Monoclinic CdMn2ZnTe4 from first principles

The starting structure is that of CdMnTe2 (R3m), with half of the Cd replaced by Zn in one ordered arrangement.

Quantum ESPRESSO relaxed the cell in PBEsol, with GBRV 1.5 ultrasoft PBEsol pseudopotentials, cutoffs of 45 Ry for the orbitals and 360 Ry for the density, and Gaussian smearing of 0.02 eV. That geometry also served for PBE+U (VASP; U = 4 eV on Mn d, U = 7.5 eV on Zn d). A copy was also relaxed with the machine-learned potential MACE-MPA-0.

Computing times, on virtual CPUs of a shared server
Method | k-points | One run
PBEsol (Quantum ESPRESSO) | 6×6×4 | 4 min on 16 CPUs
PBE+U (VASP) | 6×6×4 | not given
MACE-MPA-0 | n/a | under 1 s on 1 CPU
One run is the wall time to compute the 8-atom cell from scratch, at fixed geometry with those k-points, plus any analysis of its bands, orbitals and charges, which differs between methods.

Spin-orbit coupling is left out of the properties listed below, though the crystal holds Te. The formation energy's elemental references include antiferromagnetic fcc Mn. The spins were started parallel, and another order may lie lower.

The crystal is monoclinic (Cm). Its primitive cell in fractional coordinates:
a, b, c = 7.633, 7.633, 7.715 Å; α, β, γ = 99.56°, 99.56°, 33.78°
Mn 0.2533 0.2533 0.7558
Mn 0.7484 0.7484 0.2442
Zn 0.0003 0.0003 0.0007
Cd 0.4991 0.4991 0.4982
Te 0.8171 0.8171 0.9396
Te 0.0668 0.0668 0.7039
Te 0.3036 0.3036 0.4346
Te 0.5614 0.5614 0.173

At 0 K, MACE-MPA-0 finds no imaginary vibration in a supercell of 64 atoms.

Property | Method and value
Band gap (eV) | PBEsol gives 0.06, PBE+U gives 0.99
Formation energy (eV/atom) | PBEsol gives −0.129, MACE-MPA-0 gives −0.316
Spin moment per atom (μB) | PBEsol gives 1.25, PBE+U gives 1.25
Volume per atom (Å³) | PBEsol gives 30.77, MACE-MPA-0 gives 33.12
Bulk modulus (GPa) | MACE-MPA-0 gives 39
Harmonic-mean electron mass (m_e) | PBE+U gives 0.098

The PBEsol gap is so narrow that the bands may be crossed or inverted.